Computed properties of Nb4C3Ge (P63/mmc)

Nb4C3Ge was derived from Nb4C3Si (P63/mmc) by replacing Si by Ge.

The geometry is from PBEsol (GPAW, 500 eV cutoff) under symmetry constraints. Values from the machine-learned potential PET-OMat-S follow a separate relaxation.

Computing times, on virtual CPUs of a shared server
Method | k-points | One run
PBEsol (GPAW) | 12×12×2 | 2.7 min on 8 CPUs
PET-OMat-S | n/a | under 1 s on 1 CPU
One run is the wall time to compute the 16-atom cell from scratch, at fixed geometry with those k-points, plus any analysis of its bands, orbitals and charges, which differs between methods.

The density of states is a broadened average over interpolated bands, and can be 20% or more from the value at the Fermi level itself. The formation energy's elemental references include diamond-cubic C.

Method | Formation energy (eV/atom) | Volume per atom (Å³) | Bulk modulus (GPa) | Density of states within 0.4 eV of E_F (states/eV per atom)
PBEsol | −0.656 | 12.51 | n/a | 0.41
PET-OMat-S | −0.560 | 12.99 | 234 | n/a

It has no band gap in PBEsol, and the states at the Fermi level are mainly Nb d.

At 0 K, PET-OMat-S finds no imaginary vibration in a supercell of 64 atoms.

{"space_group": "P63/mmc (No. 194)", "abc_angstrom": [3.148, 3.148, 23.327], "angles": [90, 90, 120], "sites": [["C", "2a", 0, 0, 0], ["C", "4f", 0.6667, 0.3333, 0.1108], ["Ge", "2c", 0.3333, 0.6667, 0.25], ["Nb", "4f", 0.3333, 0.6667, 0.0564], ["Nb", "4e", 0, 0, 0.1602]]}